Relaxed structures: TaNbO5

Biaxial strain was applied to TaNbO5 in the (100) plane. Positive strain is tensile. Indices refer to the conventional cell of the ordered crystal (Pmm2). The atoms and the rest of the lattice relaxed, so that the only stress is the imposed one.

TaNbO5 (Pmm2), -2% biaxial strain in the (100) plane, relaxed in PBE (VASP):
{"group": "Pmm2", "cell": {"a": 3.914, "b": 12.804, "c": 3.873}, "sites": [["Nb", "2g", 0, 0.1473, 0.0453], ["O", "1a", 0, 0, 0.0016], ["O", "1d", 0.5, 0.5, 0.9889], ["O", "2g", 0, 0.1508, 0.5107], ["O", "2g", 0, 0.3173, 0.9923], ["O", "2h", 0.5, 0.1821, 0.0022], ["O", "2h", 0.5, 0.3475, 0.4845], ["Ta", "2h", 0.5, 0.3518, 0.9697]]}

TaNbO5 (Pmm2), -1% biaxial strain in the (100) plane, relaxed in PBE (VASP):
{"group": "Pmm2", "cell": {"a": 3.885, "b": 12.935, "c": 3.912}, "sites": [["Nb", "2g", 0, 0.1464, 0.0518], ["O", "1a", 0, 0, 0.0048], ["O", "1d", 0.5, 0.5, 0.988], ["O", "2g", 0, 0.1489, 0.5111], ["O", "2g", 0, 0.316, 0.9928], ["O", "2h", 0.5, 0.1835, 0.0029], ["O", "2h", 0.5, 0.3496, 0.4839], ["Ta", "2h", 0.5, 0.3528, 0.9611]]}

TaNbO5 (Pmm2), +1% biaxial strain in the (100) plane, relaxed in PBE (VASP):
{"group": "Pmm2", "cell": {"a": 3.828, "b": 13.196, "c": 3.991}, "sites": [["Nb", "2g", 0, 0.1447, 0.0599], ["O", "1a", 0, 0, 0.0084], ["O", "1d", 0.5, 0.5, 0.9873], ["O", "2g", 0, 0.1461, 0.5077], ["O", "2g", 0, 0.3144, 0.9957], ["O", "2h", 0.5, 0.1856, 0.002], ["O", "2h", 0.5, 0.3526, 0.4872], ["Ta", "2h", 0.5, 0.3548, 0.9497]]}

TaNbO5 (Pmm2), +2% biaxial strain in the (100) plane, relaxed in PBE (VASP):
{"group": "Pmm2", "cell": {"a": 3.801, "b": 13.327, "c": 4.031}, "sites": [["Nb", "2g", 0, 0.1438, 0.0623], ["O", "1a", 0, 0, 0.0093], ["O", "1d", 0.5, 0.5, 0.9873], ["O", "2g", 0, 0.145, 0.5045], ["O", "2g", 0, 0.314, 0.9978], ["O", "2h", 0.5, 0.1861, 0.0005], ["O", "2h", 0.5, 0.3538, 0.4904], ["Ta", "2h", 0.5, 0.3558, 0.9462]]}

TaNbO5 (Pmm2), +2% biaxial strain in the (100) plane, other dimensions held, relaxed in PBE (VASP):
{"group": "Pmm2", "cell": {"a": 3.856, "b": 13.327, "c": 4.031}, "sites": [["Nb", "2g", 0, 0.1445, 0.0598], ["O", "1a", 0, 0, 0.0084], ["O", "1d", 0.5, 0.5, 0.9884], ["O", "2g", 0, 0.1457, 0.5021], ["O", "2g", 0, 0.3147, 0.9966], ["O", "2h", 0.5, 0.1858, 0.0019], ["O", "2h", 0.5, 0.353, 0.4925], ["Ta", "2h", 0.5, 0.3552, 0.9488]]}
